Hexagonal V4BAsP from first principles

The starting structure is that of V4CP2 (P-62m), with C replaced by B, and the P on one of its sites replaced by As.

VASP relaxed the atoms and the lattice in PBE, with PBE PAW potentials (B, P, V_pv, As), a 520 eV cutoff, Gaussian smearing of 0.1 eV and 3×3×8 k-points along the computed cell's own vectors. The spins are collinear and spin–orbit coupling is left out, so no moment has an orbital part. An atom's moment is the part within a sphere round it, so the atoms' moments needn't add up to the cell's.

Computing times, on virtual CPUs of a shared Intel Xeon server
Method | k-points | Work | Runs | Total CPU time
PBE (VASP) | 3×3×8 | 1 cell of 21 atoms, relaxed | 4 | 2.2 h
A total includes any relaxation, mostly from another method's geometry, and further runs for band edges, spin states, other properties or references, whose cells and meshes can differ.

The PBE formation energy is against the pure elements, each relaxed by the same method, and has no fitted corrections. In a test on known compounds, such values lay typically 0.05 eV per atom from measured enthalpies, and over 0.18 in one case of ten. It doesn't show whether the crystal is stable against other compounds.

The crystal is hexagonal, P-62m (No. 189), with a = 9.792 Å, c = 3.221 Å. These and the sites are of the conventional cell, and the computed one has 21 atoms.

Element | Site | Position | Spin moment in PBE (μB)
B | 3f | 0, 0.6750, 0 | 0.00
P | 1a | 0, 0, 0 | 0.00
P | 2d | 1/3, 2/3, 1/2 | 0.00
V | 3g | 0, 0.8181, 1/2 | 0.00
V | 3g | 0, 0.5369, 1/2 | 0.00
V | 6j | 0.2140, 0.4598, 0 | 0.00
As | 3g | 0, 0.2835, 1/2 | 0.00

Net spin moment of the 21-atom cell: PBE gives 0.00 μB
Formation energy: PBE gives −0.602 eV/atom
Volume: PBE gives 12.74 Å³ per atom

In PBE the state given has no atom with a moment of 0.1 μB or more, and no gap or one of under 0.1 eV. Its spins started with sizes of 2.5 μB on V. The crystal was first relaxed from a start with parallel spins, and two other patterns of signs were then tried at that geometry. Both ended with much the same moments as the first. An order that wasn't tried may lie lower. The relaxation kept the symmetry of the atoms and their starting spins. Any distortions of under 0.02 Å were then averaged out.